Computed properties of Na2LiNb3O6 (Cm)

This crystal was modelled from LiNbO2 (R3m) by replacing 66.7% of the Li by Na in an ordered pattern.

Method
Structure relaxed by r2SCAN in our DFT code. Also run on that structure: G0W0@HSE06 (VASP). Relaxed separately: PBEsol (our DFT code).

Computing times, on virtual CPUs of a shared AMD EPYC server
Method | k-points | One run
r2SCAN (our DFT code) | 6×6×5 | 93 s on 1 CPU
PBEsol (our DFT code) | 6×6×5 | 53 s on 1 CPU
r2SCAN+D3(BJ)-ATM (our DFT code) | 6×6×5 | 2.6 min on 1 CPU
LMBJ (VASP) | 6×6×5 | not given
HSE06 (VASP) | 4×4×3 | not given
G0W0@HSE06 (VASP) | 3×3×3 | not given
evGW@r2SCAN (VASP) | 3×3×2 | not given
One run is the wall time to compute the 12-atom cell from scratch, at fixed geometry with those k-points, plus any analysis of its bands, orbitals and charges, which differs between methods.

The G0W0@HSE06 k-mesh misses a band edge, which was reached by a step of 0.14 eV along the r2SCAN bands.

Structure
Monoclinic, Cm (No. 8), with a = 5.086 Å, b = 8.809 Å, c = 5.939 Å, β = 106.6°
Na 4b (0.169, 0.167, 0.007)
Li 2a (0.661, 0, 0.983)
O 4b (0.097, 0.335, 0.284), 2a (0.092, 0, 0.285), 4b (0.245, 0.337, 0.746), 2a (0.256, 0, 0.746)
Nb 4b (0.338, 0.167, 0.515), 2a (0.838, 0, 0.513)

Properties
Property | r2SCAN | G0W0@HSE06 | PBEsol
Band gap (eV) | 1.79 | 2.59 | 1.52
Formation energy (eV/atom) | −2.469 | n/a | −2.335
Volume per atom (Å³) | 10.63 | n/a | 10.54
Mean static permittivity | 13.3 | n/a | 13.7
Bulk modulus (GPa) | n/a | n/a | 147

In r2SCAN the gap is indirect; the valence edge is mainly Nb d and O p; the conduction edge is mainly Nb d and O p. evGW@r2SCAN tends to overestimate gaps. The self-consistent evGW@r2SCAN in the program VASP gives a band gap of 2.57 eV. Local-orbital PBEsol in the program CP2K has no result, as its relaxation didn't settle in 14 steps.

Stability
At 0 K, r2SCAN finds no imaginary vibration at the zone centre. Its r2SCAN energy of mixing from LiNbO2 and NaNbO2 in the R3m structure is +18 meV/atom.